VGa2 (P6422)

VGa2 was derived from VSi2 (P6422) by replacing Si by Ga.

We optimised the atoms and lattice with plane-wave PBEsol in VASP, keeping the symmetry. For comparison we relaxed it with the machine-learned potential MACE-MPA-0, rSCAN (GPAW) and PBE (GPAW).

Computing times, on virtual CPUs of a shared server
Method | k-points | One run
PBEsol (VASP) | 8×8×5 | not given
PBE (GPAW) | 8×8×5 | 2.4 min on 2 CPUs
rSCAN (GPAW) | 8×8×5 | 3.4 min on 4 CPUs
MACE-MPA-0 | n/a | under 1 s on 1 CPU
One run is the wall time to compute the 9-atom cell from scratch, at fixed geometry with those k-points, plus any analysis of its bands, orbitals and charges, which differs between methods.

A machine-learned potential finds that this structure, once disturbed, distorts and gains at least 14 meV per atom. The density of states is a broadened average over interpolated bands, and can be 20% or more from the value at the Fermi level itself.

data_VGa2
_symmetry_space_group_name_H-M 'P6422'
_symmetry_Int_Tables_number 181
_cell_length_a 4.819
_cell_length_b 4.819
_cell_length_c 6.532
_cell_angle_alpha 90
_cell_angle_beta 90
_cell_angle_gamma 120
loop_
_atom_site_label
_atom_site_fract_x
_atom_site_fract_y
_atom_site_fract_z
Ga1 0.177 0.3539 0
V1 0.5 0 0

Method | Formation energy (eV/atom) | Volume per atom (Å³) | Density of states at E_F (states/eV per atom) | Highest phonon at Γ (cm⁻¹)
PBEsol | −0.065 | 14.60 | 0.87 | n/a
MACE-MPA-0 | −0.128 | 15.04 | n/a | 228
rSCAN | −0.053 | 14.86 | 0.75 | n/a
PBE | −0.032 | 15.37 | 0.91 | n/a

It has no band gap in PBEsol, and the states at the Fermi level are mainly V d.

At 0 K, PBEsol in the program GPAW finds it unstable against strain.